Relaxed structures: CoSi2

Biaxial strain was applied to CoSi2 in the (111) plane. Positive strain is tensile. The atoms and the rest of the lattice relaxed, so that the only stress is the imposed one.

CoSi2 (Fm-3m), -0.5% biaxial strain in the (111) plane, relaxed in r2SCAN (VASP):
{"group": "R-3m", "cell": {"a": 3.738, "c": 9.239}, "sites": [["Co", "3a", 0, 0, 0], ["Si", "6c", 0, 0, 0.2491]]}

CoSi2 (Fm-3m), -0.5% biaxial strain in the (111) plane, relaxed in PBEsol (VASP):
{"group": "R-3m", "cell": {"a": 3.738, "c": 9.238}, "sites": [["Co", "3a", 0, 0, 0], ["Si", "6c", 0, 0, 0.2492]]}

CoSi2 (Fm-3m), -0.5% biaxial strain in the (111) plane, relaxed in LDA (SIESTA):
{"group": "R-3m", "cell": {"a": 3.719, "c": 9.191}, "sites": [["Co", "3a", 0, 0, 0], ["Si", "6c", 0, 0, 0.2492]]}

CoSi2 (Fm-3m), -1% biaxial strain in the (111) plane, relaxed in r2SCAN (VASP):
{"group": "R-3m", "cell": {"a": 3.719, "c": 9.277}, "sites": [["Co", "3a", 0, 0, 0], ["Si", "6c", 0, 0, 0.2482]]}

CoSi2 (Fm-3m), -1% biaxial strain in the (111) plane, relaxed in PBEsol (VASP):
{"group": "R-3m", "cell": {"a": 3.719, "c": 9.275}, "sites": [["Co", "3a", 0, 0, 0], ["Si", "6c", 0, 0, 0.2483]]}

CoSi2 (Fm-3m), -1.5% biaxial strain in the (111) plane, relaxed in r2SCAN (VASP):
{"group": "R-3m", "cell": {"a": 3.701, "c": 9.316}, "sites": [["Co", "3a", 0, 0, 0], ["Si", "6c", 0, 0, 0.2473]]}

CoSi2 (Fm-3m), -1.5% biaxial strain in the (111) plane, relaxed in LDA (GPAW):
{"group": "R-3m", "cell": {"a": 3.681, "c": 9.27}, "sites": [["Co", "3a", 0, 0, 0], ["Si", "6c", 0, 0, 0.2474]]}

CoSi2 (Fm-3m), -1.5% biaxial strain in the (111) plane, other dimensions held, relaxed in r2SCAN (VASP):
{"group": "R-3m", "cell": {"a": 3.701, "c": 9.203}, "sites": [["Co", "3a", 0, 0, 0], ["Si", "6c", 0, 0, 0.2485]]}

CoSi2 (Fm-3m), -1.5% biaxial strain in the (111) plane, other dimensions held, relaxed in PBEsol (VASP):
{"group": "R-3m", "cell": {"a": 3.7, "c": 9.202}, "sites": [["Co", "3a", 0, 0, 0], ["Si", "6c", 0, 0, 0.2486]]}

CoSi2 (Fm-3m), -1.5% biaxial strain in the (111) plane, other dimensions held, relaxed in LDA (SIESTA):
{"group": "R-3m", "cell": {"a": 3.682, "c": 9.156}, "sites": [["Co", "3a", 0, 0, 0], ["Si", "6c", 0, 0, 0.2486]]}
